Relaxed structures: BaLaTe2

Biaxial strain was applied to BaLaTe2 in the (0001) plane. Positive strain is tensile. Indices refer to the conventional cell of the ordered crystal (R-3m). The atoms and the rest of the lattice relaxed, so that the only stress is the imposed one.

BaLaTe2 (R-3m), relaxed in SOGGA (VASP):
{"group": "R-3m", "cell": {"a": 4.62, "c": 23.321}, "sites": [["Ba", "3a", 0, 0, 0], ["La", "3b", 0, 0, 0.5], ["Te", "6c", 0, 0, 0.2434]]}

BaLaTe2 (R-3m), relaxed in r2SCAN+D3(BJ) (our DFT code):
{"group": "R-3m", "cell": {"a": 4.7, "c": 23.627}, "sites": [["Ba", "3a", 0, 0, 0], ["La", "3b", 0, 0, 0.5], ["Te", "6c", 0, 0, 0.2435]]}

BaLaTe2 (R-3m), relaxed in HSEsol+SOC (our DFT code):
{"group": "R-3m", "cell": {"a": 4.641, "c": 23.549}, "sites": [["Ba", "3a", 0, 0, 0], ["La", "3b", 0, 0, 0.5], ["Te", "6c", 0, 0, 0.2437]]}

BaLaTe2 (R-3m), relaxed in vdW-DF-cx (SIESTA):
{"group": "R-3m", "cell": {"a": 4.666, "c": 23.485}, "sites": [["Ba", "3a", 0, 0, 0], ["La", "3b", 0, 0, 0.5], ["Te", "6c", 0, 0, 0.2442]]}

BaLaTe2 (R-3m), -1% biaxial strain in the (0001) plane, relaxed in r2SCAN (our DFT code):
{"group": "R-3m", "cell": {"a": 4.681, "c": 24.025}, "sites": [["Ba", "3a", 0, 0, 0], ["La", "3b", 0, 0, 0.5], ["Te", "6c", 0, 0, 0.2434]]}

BaLaTe2 (R-3m), -1% biaxial strain in the (0001) plane, relaxed in PBEsol (our DFT code):
{"group": "R-3m", "cell": {"a": 4.598, "c": 23.667}, "sites": [["Ba", "3a", 0, 0, 0], ["La", "3b", 0, 0, 0.5], ["Te", "6c", 0, 0, 0.2436]]}

BaLaTe2 (R-3m), -1% biaxial strain in the (0001) plane, relaxed in SOGGA (VASP):
{"group": "R-3m", "cell": {"a": 4.574, "c": 23.601}, "sites": [["Ba", "3a", 0, 0, 0], ["La", "3b", 0, 0, 0.5], ["Te", "6c", 0, 0, 0.2436]]}

BaLaTe2 (R-3m), -1% biaxial strain in the (0001) plane, relaxed in r2SCAN+D3(BJ) (our DFT code):
{"group": "R-3m", "cell": {"a": 4.653, "c": 23.891}, "sites": [["Ba", "3a", 0, 0, 0], ["La", "3b", 0, 0, 0.5], ["Te", "6c", 0, 0, 0.2436]]}

BaLaTe2 (R-3m), -1% biaxial strain in the (0001) plane, relaxed in HSE06 (our DFT code):
{"group": "R-3m", "cell": {"a": 4.645, "c": 24.036}, "sites": [["Ba", "3a", 0, 0, 0], ["La", "3b", 0, 0, 0.5], ["Te", "6c", 0, 0, 0.2436]]}

BaLaTe2 (R-3m), -1% biaxial strain in the (0001) plane, relaxed in HSEsol+SOC (our DFT code):
{"group": "R-3m", "cell": {"a": 4.595, "c": 23.811}, "sites": [["Ba", "3a", 0, 0, 0], ["La", "3b", 0, 0, 0.5], ["Te", "6c", 0, 0, 0.2438]]}

BaLaTe2 (R-3m), -1% biaxial strain in the (0001) plane, relaxed in vdW-DF-cx (SIESTA):
{"group": "R-3m", "cell": {"a": 4.62, "c": 23.761}, "sites": [["Ba", "3a", 0, 0, 0], ["La", "3b", 0, 0, 0.5], ["Te", "6c", 0, 0, 0.2442]]}

BaLaTe2 (R-3m), +1% biaxial strain in the (0001) plane, relaxed in r2SCAN (our DFT code):
{"group": "R-3m", "cell": {"a": 4.776, "c": 23.51}, "sites": [["Ba", "3a", 0, 0, 0], ["La", "3b", 0, 0, 0.5], ["Te", "6c", 0, 0, 0.2432]]}

BaLaTe2 (R-3m), +1% biaxial strain in the (0001) plane, relaxed in PBEsol (our DFT code):
{"group": "R-3m", "cell": {"a": 4.691, "c": 23.118}, "sites": [["Ba", "3a", 0, 0, 0], ["La", "3b", 0, 0, 0.5], ["Te", "6c", 0, 0, 0.2433]]}

BaLaTe2 (R-3m), +1% biaxial strain in the (0001) plane, relaxed in SOGGA (VASP):
{"group": "R-3m", "cell": {"a": 4.666, "c": 23.039}, "sites": [["Ba", "3a", 0, 0, 0], ["La", "3b", 0, 0, 0.5], ["Te", "6c", 0, 0, 0.2433]]}

BaLaTe2 (R-3m), +1% biaxial strain in the (0001) plane, relaxed in r2SCAN+D3(BJ) (our DFT code):
{"group": "R-3m", "cell": {"a": 4.747, "c": 23.364}, "sites": [["Ba", "3a", 0, 0, 0], ["La", "3b", 0, 0, 0.5], ["Te", "6c", 0, 0, 0.2434]]}

BaLaTe2 (R-3m), +1% biaxial strain in the (0001) plane, relaxed in HSE06 (our DFT code):
{"group": "R-3m", "cell": {"a": 4.739, "c": 23.527}, "sites": [["Ba", "3a", 0, 0, 0], ["La", "3b", 0, 0, 0.5], ["Te", "6c", 0, 0, 0.2434]]}

BaLaTe2 (R-3m), +1% biaxial strain in the (0001) plane, relaxed in HSEsol+SOC (our DFT code):
{"group": "R-3m", "cell": {"a": 4.687, "c": 23.286}, "sites": [["Ba", "3a", 0, 0, 0], ["La", "3b", 0, 0, 0.5], ["Te", "6c", 0, 0, 0.2436]]}

BaLaTe2 (R-3m), +1% biaxial strain in the (0001) plane, relaxed in vdW-DF-cx (SIESTA):
{"group": "R-3m", "cell": {"a": 4.714, "c": 23.158}, "sites": [["Ba", "3a", 0, 0, 0], ["La", "3b", 0, 0, 0.5], ["Te", "6c", 0, 0, 0.2442]]}

BaLaTe2 (R-3m), +2% biaxial strain in the (0001) plane, relaxed in r2SCAN (our DFT code):
{"group": "R-3m", "cell": {"a": 4.823, "c": 23.254}, "sites": [["Ba", "3a", 0, 0, 0], ["La", "3b", 0, 0, 0.5], ["Te", "6c", 0, 0, 0.2431]]}

BaLaTe2 (R-3m), +2% biaxial strain in the (0001) plane, relaxed in PBEsol (our DFT code):
{"group": "R-3m", "cell": {"a": 4.738, "c": 22.843}, "sites": [["Ba", "3a", 0, 0, 0], ["La", "3b", 0, 0, 0.5], ["Te", "6c", 0, 0, 0.2431]]}

BaLaTe2 (R-3m), +2% biaxial strain in the (0001) plane, relaxed in LDA (GPAW):
{"group": "R-3m", "cell": {"a": 4.701, "c": 22.637}, "sites": [["Ba", "3a", 0, 0, 0], ["La", "3b", 0, 0, 0.5], ["Te", "6c", 0, 0, 0.243]]}

BaLaTe2 (R-3m), +2% biaxial strain in the (0001) plane, relaxed in SOGGA (VASP):
{"group": "R-3m", "cell": {"a": 4.712, "c": 22.757}, "sites": [["Ba", "3a", 0, 0, 0], ["La", "3b", 0, 0, 0.5], ["Te", "6c", 0, 0, 0.2431]]}

BaLaTe2 (R-3m), +2% biaxial strain in the (0001) plane, relaxed in r2SCAN+D3(BJ) (our DFT code):
{"group": "R-3m", "cell": {"a": 4.794, "c": 23.102}, "sites": [["Ba", "3a", 0, 0, 0], ["La", "3b", 0, 0, 0.5], ["Te", "6c", 0, 0, 0.2433]]}

BaLaTe2 (R-3m), +2% biaxial strain in the (0001) plane, relaxed in HSE06 (our DFT code):
{"group": "R-3m", "cell": {"a": 4.786, "c": 23.269}, "sites": [["Ba", "3a", 0, 0, 0], ["La", "3b", 0, 0, 0.5], ["Te", "6c", 0, 0, 0.2432]]}

BaLaTe2 (R-3m), +2% biaxial strain in the (0001) plane, relaxed in HSEsol+SOC (our DFT code):
{"group": "R-3m", "cell": {"a": 4.734, "c": 23.018}, "sites": [["Ba", "3a", 0, 0, 0], ["La", "3b", 0, 0, 0.5], ["Te", "6c", 0, 0, 0.2434]]}

BaLaTe2 (R-3m), +2% biaxial strain in the (0001) plane, relaxed in vdW-DF-cx (SIESTA):
{"group": "R-3m", "cell": {"a": 4.76, "c": 22.878}, "sites": [["Ba", "3a", 0, 0, 0], ["La", "3b", 0, 0, 0.5], ["Te", "6c", 0, 0, 0.244]]}

BaLaTe2 (R-3m), +2% biaxial strain in the (0001) plane, other dimensions held, relaxed in r2SCAN (our DFT code):
{"group": "R-3m", "cell": {"a": 4.823, "c": 23.767}, "sites": [["Ba", "3a", 0, 0, 0], ["La", "3b", 0, 0, 0.5], ["Te", "6c", 0, 0, 0.2429]]}

BaLaTe2 (R-3m), +2% biaxial strain in the (0001) plane, other dimensions held, relaxed in PBEsol (our DFT code):
{"group": "R-3m", "cell": {"a": 4.738, "c": 23.393}, "sites": [["Ba", "3a", 0, 0, 0], ["La", "3b", 0, 0, 0.5], ["Te", "6c", 0, 0, 0.2429]]}

BaLaTe2 (R-3m), +2% biaxial strain in the (0001) plane, other dimensions held, relaxed in SOGGA (VASP):
{"group": "R-3m", "cell": {"a": 4.712, "c": 23.321}, "sites": [["Ba", "3a", 0, 0, 0], ["La", "3b", 0, 0, 0.5], ["Te", "6c", 0, 0, 0.2429]]}

BaLaTe2 (R-3m), +2% biaxial strain in the (0001) plane, other dimensions held, relaxed in r2SCAN+D3(BJ) (our DFT code):
{"group": "R-3m", "cell": {"a": 4.794, "c": 23.625}, "sites": [["Ba", "3a", 0, 0, 0], ["La", "3b", 0, 0, 0.5], ["Te", "6c", 0, 0, 0.2431]]}

BaLaTe2 (R-3m), +2% biaxial strain in the (0001) plane, other dimensions held, relaxed in HSE06 (our DFT code):
{"group": "R-3m", "cell": {"a": 4.786, "c": 23.782}, "sites": [["Ba", "3a", 0, 0, 0], ["La", "3b", 0, 0, 0.5], ["Te", "6c", 0, 0, 0.243]]}

BaLaTe2 (R-3m), +2% biaxial strain in the (0001) plane, other dimensions held, relaxed in HSEsol+SOC (our DFT code):
{"group": "R-3m", "cell": {"a": 4.734, "c": 23.549}, "sites": [["Ba", "3a", 0, 0, 0], ["La", "3b", 0, 0, 0.5], ["Te", "6c", 0, 0, 0.2432]]}

BaLaTe2 (R-3m), +2% biaxial strain in the (0001) plane, other dimensions held, relaxed in vdW-DF-cx (SIESTA):
{"group": "R-3m", "cell": {"a": 4.76, "c": 23.481}, "sites": [["Ba", "3a", 0, 0, 0], ["La", "3b", 0, 0, 0.5], ["Te", "6c", 0, 0, 0.2438]]}
